Monoclinic AgCu3Se2 from first principles

This crystal was modelled from TlCu3Se2 (C2/m) by replacing Tl by Ag.

How was it computed?
Our DFT code relaxed the cell in r2SCAN, with our DFT code's soft PAW datasets, plane waves to 500 eV, Gaussian smearing of 0.1 eV. That geometry also served for the hybrid HSE06 (our DFT code). A copy was also relaxed with PBEsol (our DFT code).

Computing times, on virtual CPUs of a shared AMD EPYC server
Method | k-points | One run
r2SCAN (our DFT code) | 8×8×4 | 87 s on 2 CPUs
r2SCAN (VASP) | 8×8×4 | not given
PBEsol (our DFT code) | 8×8×4 | 1.8 min on 1 CPU
r2SCAN+SOC (our DFT code) | 8×8×4 | 87 s on 6 CPUs
HISS (our DFT code) | 5×5×2 | 71 s on 4 CPUs
HSE06 (our DFT code) | 8×8×4 | 77 s on 16 CPUs
One run is the wall time to compute the 12-atom cell from scratch, at fixed geometry with those k-points, plus any analysis of its bands, orbitals and charges, which differs between methods.

An atom moved by 1.3 Å as the cell relaxed, so its bonds may not be those that it was built with. The cell's proportions changed by 32% as it relaxed. A machine-learned potential finds that this structure, once disturbed, distorts and gains at least 22 meV per atom. HSE06 tends to make a metal's bands too wide and its moments too large, so a GGA is often nearer to measurement. The density of states is a broadened average over interpolated bands, and can be 20% or more from the value at the Fermi level itself.

Where are the atoms?
data_AgCu3Se2
_symmetry_space_group_name_H-M 'C2/m'
_symmetry_Int_Tables_number 12
_cell_length_a 15.161
_cell_length_b 3.899
_cell_length_c 8.519
_cell_angle_alpha 90
_cell_angle_beta 123.7
_cell_angle_gamma 90
loop_
_atom_site_label
_atom_site_fract_x
_atom_site_fract_y
_atom_site_fract_z
Cu1 0.0461 0 0.3988
Cu2 0.3229 0 0.5678
Cu3 0.4015 0 0.3654
Se1 0.2177 0 0.7019
Se2 0.4743 0 0.1819
Ag1 0.1119 0 0.1477

What is known of its stability?
At 0 K, the machine-learned potential MACE-MPA-0 finds it unstable against strain.

What does the calculation predict?
Property | Method and value
Formation energy (eV/atom) | r2SCAN gives −0.094, PBEsol gives −0.044
Volume per atom (Å³) | r2SCAN gives 17.45, PBEsol gives 16.73
Density of states within 0.4 eV of E_F (states/eV per atom) | r2SCAN gives 0.11, HSE06 gives 0.05, PBEsol gives 0.14

It has no band gap in r2SCAN, and the states at the Fermi level are mainly Se p and Cu d. It has none in HSE06 either.